Relaxed structures: Ca2AgN

In Ca2AgN, a fraction x of the N atoms was replaced by C. Every composition used one cell of 8 atoms with 2 of these sites, and the atoms and the lattice relaxed.

Ca2AgN (Cmcm), relaxed in r2SCAN (VASP):
{"group": "Cmcm", "cell": {"a": 3.563, "b": 18.469, "c": 4.933}, "sites": [["Ag", "4c", 0, 0.4628, 0.75], ["Ca", "4c", 0, 0.1074, 0.75], ["Ca", "4c", 0, 0.2832, 0.75], ["N", "4c", 0, 0.3063, 0.25]]}

Ca2AgN (Cmcm), relaxed in PBEsol (VASP):
{"group": "Cmcm", "cell": {"a": 3.517, "b": 18.296, "c": 4.893}, "sites": [["Ag", "4c", 0, 0.4629, 0.75], ["Ca", "4c", 0, 0.1071, 0.75], ["Ca", "4c", 0, 0.2837, 0.75], ["N", "4c", 0, 0.3062, 0.25]]}

Ca4Ag2CN (Amm2), relaxed in PBEsol (VASP):
{"group": "Amm2", "cell": {"a": 4.935, "b": 3.509, "c": 18.854}, "sites": [["Ag", "2a", 0, 0, 0.5379], ["Ag", "2b", 0.5, 0, 0.4641], ["C", "2a", 0, 0, 0.3097], ["Ca", "2a", 0, 0, 0.7112], ["Ca", "2a", 0, 0, 0.9006], ["Ca", "2b", 0.5, 0, 0.1067], ["Ca", "2b", 0.5, 0, 0.2799], ["N", "2b", 0.5, 0, 0.69]]}

Ca2AgC (Cmcm), relaxed in PBEsol (VASP):
{"group": "Cmcm", "cell": {"a": 3.454, "b": 19.438, "c": 5.001}, "sites": [["Ag", "4c", 0, 0.4627, 0.75], ["C", "4c", 0, 0.3119, 0.25], ["Ca", "4c", 0, 0.0979, 0.75], ["Ca", "4c", 0, 0.287, 0.75]]}
